Crystal record: NbSi2C3 (Imm2)

This crystal was modelled from MoSi2C3 (Imm2; itself made from SiC by substitution) by replacing Mo by Nb.

How was it computed?
Structure relaxed by PBE in the program GPAW. Relaxed separately: the machine-learned potential SevenNet-l3i5.

Computing times, on virtual CPUs of a shared server
Method | k-points | One run
PBE (GPAW) | 12×12×12 | 2.4 min on 4 CPUs
rSCAN (VASP) | 12×12×12 | not given
SevenNet-l3i5 | n/a | under 1 s on 1 CPU
One run is the wall time to compute the 6-atom cell from scratch, at fixed geometry with those k-points, plus any analysis of its bands, orbitals and charges, which differs between methods.

The density of states is a broadened average over interpolated bands, and can be 20% or more from the value at the Fermi level itself. The formation energy's elemental references include diamond-cubic C.

Where are the atoms?
The crystal is orthorhombic (Imm2). Its primitive cell in POSCAR format:
NbSi2C3
1.0
3.1425 0 0
0 4.5816 0
-1.5713 2.2908 4.8863
C Si Nb
3 2 1
Direct
0.1817 0.8031 0.3633
0.8183 0.1665 0.6367
0.5 0.5433 0
0.6691 0.5828 0.3382
0.3309 0.921 0.6618
0 0.2332 0

What does the calculation predict?
Method | Formation energy (eV/atom) | Volume per atom (Å³) | Bulk modulus (GPa) | Density of states at E_F (states/eV per atom)
PBE | 0.092 | 11.73 | n/a | 0.42
SevenNet-l3i5 | −0.054 | 11.57 | 179 | n/a

It has no band gap in PBE, and the states at the Fermi level are mainly Nb d.

What is known of its stability?
At 0 K, SevenNet-l3i5 finds no imaginary vibration in a supercell of 24 atoms. In PBE it is unstable against its elements.